Relaxed structures: MgPb2Sn3Te6

The amount of Bi in MgPb2Sn3Te6 was varied, by putting it in place of one Sn atom (site 2 of 2) in cells of 36 and 24 atoms. In each cell the atoms and the lattice relaxed.

Bi substituting for Sn (site 2 of 2) in MgPb2Sn3Te6 (C2/m), 11.1% Bi, relaxed in PBEsol (doubtful: the k-mesh, or the interpolation on it, may be too coarse):
36
Lattice="2.0057 4.4164 -8.7653 -9.6481 -6.6528 -0.038 -9.645 6.6481 -0.0109" pbc="T T T"
Mg -7.666 2.196 -8.79
Mg -17.279 4.413 -8.812
Mg -7.633 6.632 -8.772
Te -14.362 4.417 -8.168
Te -4.693 2.196 -8.148
Te -4.722 6.634 -8.133
Sn -11.21 -0.006 -7.371
Bi -1.556 2.201 -7.33
Sn -11.214 4.398 -7.346
Te -8.191 -0.02 -6.734
Te -8.191 4.408 -6.739
Te -8.18 8.85 -6.73
Pb -5.127 -0.014 -5.878
Pb -14.722 2.207 -5.895
Pb -5.125 4.428 -5.888
Te -11.653 2.194 -5.2
Te -2.012 4.42 -5.153
Te -11.655 6.64 -5.182
Sn -8.629 -2.199 -4.385
Sn -8.622 2.207 -4.409
Sn -8.63 6.62 -4.371
Te -15.285 -0.012 -3.66
Te -5.638 -2.223 -3.643
Te -5.634 2.215 -3.622
Pb -12.169 -0.02 -2.947
Pb -2.518 2.233 -2.933
Pb -12.161 4.398 -2.934
Te -9.112 -4.431 -2.058
Te -9.112 -0.004 -2.072
Te -9.112 4.439 -2.072
Sn -6.081 0.009 -1.483
Sn -15.739 2.201 -1.5
Sn -6.078 4.433 -1.456
Te -12.597 -2.222 -0.676
Te -2.933 -0.011 -0.659
Te -12.569 2.211 -0.682

Bi substituting for Sn (site 2 of 2) in MgPb2Sn3Te6 (C2/m), 16.7% Bi, relaxed in PBEsol (doubtful: the k-mesh, or the interpolation on it, may be too coarse):
24
Lattice="-0.0022 -8.9069 -0.0129 2.0185 -0.0122 -8.7341 9.659 -2.2243 0.0086" pbc="T T T"
Mg 2.012 -4.463 -8.718
Mg 11.671 -2.236 -8.716
Te 4.915 -8.941 -8.126
Te 4.94 -4.468 -8.122
Sn 8.111 -8.915 -7.292
Bi 8.16 -4.465 -7.276
Te 11.111 -8.908 -6.683
Te 11.138 -4.455 -6.664
Pb 4.543 -6.709 -5.871
Pb 4.604 -2.252 -5.826
Te 7.639 -6.684 -5.122
Te 7.652 -2.208 -5.116
Sn 1.044 -8.894 -4.327
Sn 1.017 -4.478 -4.35
Te 3.993 -8.918 -3.643
Te 3.995 -4.481 -3.628
Pb 7.161 -8.891 -2.894
Pb 7.133 -4.44 -2.898
Te 0.549 -6.676 -2.06
Te 0.516 -2.234 -2.053
Sn 3.569 -6.687 -1.45
Sn 3.557 -2.224 -1.469
Te 6.725 -6.681 -0.653
Te 6.709 -2.199 -0.647
